Tetragonal Ge2Sn2STe3 from first principles

Ge2Sn2STe3 was built from Pb2Sn2STe3 (P4/mmm; itself made from Pb4SSe3 by substitution) by replacing Pb by Ge.

The geometry is from r2SCAN (VASP, 500 eV cutoff) under symmetry constraints. Values from PBEsol (GPAW) and the machine-learned potential PET-OMAD-S follow a separate relaxation.

Computing times, on virtual CPUs of a shared Intel Xeon server
Method | k-points | One run
r2SCAN (VASP) | 8×8×3 | not given
PBEsol (GPAW) | 8×8×3 | 1.7 min on 2 CPUs
HSE06 (VASP) | 5×5×2 | not given
PET-OMAD-S | n/a | under 1 s on 1 CPU
One run is the wall time to compute the 8-atom cell from scratch, at fixed geometry with those k-points, plus any analysis of its bands, orbitals and charges, which differs between methods.

A machine-learned potential finds that this structure, once disturbed, distorts and gains at least 46 meV per atom. The formation energy's elemental references include the S8 molecule. Optical values are for the mean permittivity over polarisations, from direct transitions, broadened by 0.1 eV or more, and lack excitons, local fields and phonons. They have a k-mesh of their own (14×14×6), which can leave them a few per cent off. Free electrons have Gaussian fillings of 0.2 eV here, and an assumed damping of 0.1 eV. In tests on known metals, the reflectance of orange or red light was typically 5 points off, but up to 30 in coloured ones such as copper and gold. In tests on known crystals, the index and extinction at 193 nm were typically 0.1 off, and at times 0.6.

The crystal is tetragonal, P4/mmm (No. 123), with a = 4.272 Å, c = 12.165 Å. Its sites are S 1b (0, 0, 1/2); Sn 1c (1/2, 1/2, 0), 1d (1/2, 1/2, 1/2); Te 2h (1/2, 1/2, 0.2511), 1a (0, 0, 0); Ge 2g (0, 0, 0.2669). Ge has 1 S at 2.84 and 5 Te at 3.03 to 3.25 Å.

Formation energy (eV/atom): r2SCAN gives −0.098, PBEsol gives −0.170, PET-OMAD-S gives −0.180
Volume per atom (Å³): r2SCAN gives 27.75, PBEsol gives 26.65, PET-OMAD-S gives 26.78
Reflectance at 589 nm (%): r2SCAN gives 70.6, PBEsol gives 73.3
Refractive index at 589 nm: r2SCAN gives 3.87, PBEsol gives 3.42
Extinction coefficient at 193 nm: r2SCAN gives 1.42, PBEsol gives 2.05
Bulk modulus (GPa): PBEsol gives 54
Shear modulus (GPa): PBEsol gives 29
Debye temperature from elasticity (K): PBEsol gives 240

It has no band gap in r2SCAN. LMBJ in the program VASP has no result, as it failed a test of convergence.

At 0 K, PET-OMAD-S finds it unstable, with imaginary vibration at the zone centre (down to 105i cm⁻¹).